Relaxed structures: V6Mo

Films of V6Mo with (11-20) faces were cut to different thicknesses. Each has the bulk's composition, and bare surfaces. Indices refer to the conventional cell of the ordered crystal (R-3). On the cubic axes of the simpler crystal in which V and Mo aren't told apart, (11-20) is of the type {321}. The in-plane lattice was held at the bulk's, and all atoms relaxed.

V6Mo (R-3), relaxed in PBEsol:
{"group": "R-3", "cell": {"a": 11.119, "c": 2.603}, "sites": [["Mo", "3a", 0, 0, 0], ["V", "18f", 0.0491, 0.8077, 0.6748]]}

V6Mo (R-3), relaxed in r2SCAN+SOC:
{"group": "R-3", "cell": {"a": 11.189, "c": 2.63}, "sites": [["Mo", "3a", 0, 0, 0], ["V", "18f", 0.0491, 0.2413, 0.6765]]}

The (11-20) surface of V6Mo (R-3), 5.6 Å film, relaxed in r2SCAN:
7
Lattice="2.6283 0 0 -0.8761 6.4614 0 0 0 17.8163" pbc="T T F"
V 0.01 2.817 6.662
V 1.767 5.054 7.254
V 1.741 0.862 8.147
Mo 0.876 3.231 8.908
V 0.012 5.599 9.67
V -0.014 1.408 10.562
V 1.743 3.645 11.155

The (11-20) surface of V6Mo (R-3), 5.6 Å film, relaxed in PBEsol:
7
Lattice="2.6031 0 0 -0.8677 6.4195 0 0 0 17.8163" pbc="T T F"
V 0.016 2.796 6.677
V 1.755 5.033 7.272
V 1.722 0.857 8.142
Mo 0.868 3.21 8.908
V 0.013 5.563 9.674
V -0.019 1.386 10.544
V 1.72 3.624 11.139

The (11-20) surface of V6Mo (R-3), 5.6 Å film, relaxed in r2SCAN+SOC:
7
Lattice="2.6294 0 0 -0.8765 6.4609 0 0 0 17.8163" pbc="T T F"
V 0.012 2.813 6.663
V 1.768 5.054 7.255
V 1.741 0.862 8.147
Mo 0.876 3.23 8.908
V 0.012 5.598 9.669
V -0.015 1.407 10.561
V 1.741 3.648 11.153

The (11-20) surface of V6Mo (R-3), 11.1 Å film, relaxed in r2SCAN:
14
Lattice="2.6283 0 0 -0.8761 6.4614 0 0 0 23.3696" pbc="T T F"
V 0.024 2.801 6.694
V 1.789 5.044 7.297
V 1.783 0.847 8.107
Mo 0.879 3.206 8.934
V 0.037 5.555 9.684
V 0.038 1.346 10.539
V 1.737 3.707 11.323
V 0.892 5.985 12.047
V 0.838 1.884 12.83
V -0.037 4.137 13.686
Mo -0.002 0.025 14.436
V 1.721 2.384 15.263
V 0.839 4.649 16.073
V 0.852 0.429 16.676

The (11-20) surface of V6Mo (R-3), 11.1 Å film, relaxed in PBEsol:
14
Lattice="2.6031 0 0 -0.8677 6.4195 0 0 0 23.3696" pbc="T T F"
V 0.019 2.809 6.719
V 1.78 5.022 7.326
V 1.764 0.86 8.115
Mo 0.87 3.197 8.957
V 0.035 5.529 9.695
V 0.035 1.343 10.543
V 1.722 3.682 11.33
V 0.881 5.947 12.04
V 0.832 1.867 12.826
V -0.035 4.101 13.674
Mo 2.601 0.013 14.413
V 1.707 2.35 15.255
V 0.823 4.607 16.043
V 0.849 0.401 16.651

The (11-20) surface of V6Mo (R-3), 11.1 Å film, relaxed in r2SCAN+SOC:
14
Lattice="2.6294 0 0 -0.8765 6.4609 0 0 0 23.3696" pbc="T T F"
V 0.027 2.794 6.695
V 1.79 5.042 7.296
V 1.783 0.845 8.108
Mo 0.88 3.204 8.933
V 0.038 5.553 9.683
V 0.038 1.346 10.539
V 1.738 3.706 11.322
V 0.892 5.985 12.048
V 0.838 1.885 12.83
V -0.038 4.138 13.686
Mo -0.004 0.026 14.437
V 1.723 2.386 15.262
V 0.84 4.649 16.073
V 0.849 0.436 16.674

The (11-20) surface of V6Mo (R-3), 16.7 Å film, relaxed in r2SCAN:
21
Lattice="2.6283 0 0 -0.8761 6.4614 0 0 0 28.9229" pbc="T T F"
V 0 2.797 6.671
V 1.766 5.046 7.26
V 1.748 0.843 8.08
Mo 0.85 3.202 8.906
V 0.019 5.554 9.655
V 0.006 1.339 10.518
V 1.697 3.695 11.285
V 0.875 5.975 12.021
V 0.836 1.856 12.842
V -0.019 4.121 13.654
Mo 0 0 14.461
V 1.771 2.34 15.269
V 0.916 4.606 16.081
V 0.877 0.487 16.902
V 0.055 2.766 17.638
V 1.746 5.122 18.405
V 1.734 0.907 19.268
Mo 0.902 3.259 20.017
V 0.004 5.619 20.843
V -0.014 1.415 21.663
V 1.753 3.664 22.252

The (11-20) surface of V6Mo (R-3), 16.7 Å film, relaxed in PBEsol:
21
Lattice="2.6031 0 0 -0.8677 6.4195 0 0 0 28.9229" pbc="T T F"
V -0.001 2.797 6.717
V 1.761 5.015 7.309
V 1.736 0.847 8.111
Mo 0.848 3.186 8.949
V 0.022 5.522 9.687
V 0.01 1.331 10.541
V 1.691 3.669 11.311
V 0.868 5.935 12.04
V 0.835 1.843 12.854
V -0.014 4.094 13.659
Mo 0 0 14.461
V 1.75 2.326 15.263
V 0.9 4.576 16.069
V 0.868 0.484 16.883
V 0.045 2.751 17.611
V 1.725 5.089 18.382
V 1.713 0.898 19.236
Mo 0.888 3.233 19.974
V -0.001 5.572 20.812
V -0.025 1.404 21.614
V 1.736 3.622 22.206

The (11-20) surface of V6Mo (R-3), 16.7 Å film, relaxed in r2SCAN+SOC:
21
Lattice="2.6294 0 0 -0.8765 6.4609 0 0 0 28.9229" pbc="T T F"
V 0.001 2.793 6.674
V 1.766 5.044 7.26
V 1.749 0.841 8.082
Mo 0.851 3.201 8.906
V 0.018 5.553 9.655
V 0.006 1.338 10.519
V 1.7 3.694 11.287
V 0.876 5.974 12.023
V 0.838 1.855 12.844
V -0.019 4.121 13.655
Mo 0 0 14.461
V 1.772 2.34 15.268
V 0.915 4.606 16.079
V 0.877 0.487 16.9
V 0.053 2.767 17.636
V 1.747 5.123 18.404
V 1.735 0.908 19.268
Mo 0.902 3.26 20.017
V 0.004 5.62 20.841
V -0.013 1.417 21.662
V 1.752 3.668 22.249
